Relaxed structures: TiSn3S6Se2

In TiSn3S6Se2, one S atom in 12 (site 4 of 4) was replaced by P or As. All runs used one cell of 24 atoms, in which the atoms and the lattice relaxed.

P substituting for S (site 4 of 4) in TiSn3S6Se2 (Cm), 1 in 12, relaxed in PBEsol (VASP):
24
Lattice="6.3441 -3.7437 0.0381 6.3227 3.7053 0.4464 4.6634 0.6174 12.2655" pbc="T T T"
Ti 4.106 -0.194 0.879
S 6.279 -0.211 2.148
S 9.611 -2.085 2.354
S 12.709 0.048 2.577
S 9.453 1.85 2.755
Sn 5.438 1.599 3.593
Sn 5.273 -1.976 3.737
Sn 2.016 -0.005 3.861
S 7.499 -1.652 5.244
Se 4.184 -0.171 5.413
P 6.707 2.192 5.774
Se 11.233 -0.18 6.117
Ti 13.131 0.939 7.617
S 9.027 0.775 8.724
S 12.221 -1.013 8.808
S 15.159 0.736 8.8
S 12.118 2.56 8.853
Sn 7.918 -1.164 10.029
Sn 7.908 2.539 10.303
Sn 11.032 0.653 10.371
S 9.864 -1.188 11.694
Se 6.702 0.568 11.717
S 9.881 2.337 11.89
Se 13.157 0.609 12.008

As substituting for S (site 4 of 4) in TiSn3S6Se2 (Cm), 1 in 12, relaxed in PBEsol (VASP):
24
Lattice="6.2828 -3.7372 -0.0206 6.2934 3.7561 0.0336 4.2037 0.089 11.7868" pbc="T T T"
Ti 4.365 -0.086 0.737
S 9.493 -2.029 2.12
S 6.266 -0.05 2.111
S 12.526 0.084 2.13
S 9.479 1.979 2.056
Sn 5.175 -1.914 3.624
Sn 2.051 -0.038 3.601
Sn 5.266 1.861 3.587
S 7.307 -1.885 5.139
Se 4.218 -0.04 5.275
Se 10.508 -0.017 5.295
As 7.315 1.933 5.385
Ti 12.705 0.417 6.771
S 11.622 -1.547 7.959
S 8.373 0.088 8.096
S 14.635 0.137 8.087
S 11.51 1.938 8.084
Sn 7.322 -1.738 9.592
Sn 10.477 0.067 9.583
Sn 7.3 1.929 9.584
S 9.422 -1.715 11.089
S 9.372 1.814 11.108
Se 6.23 0.091 11.177
Se 12.626 0.105 11.194
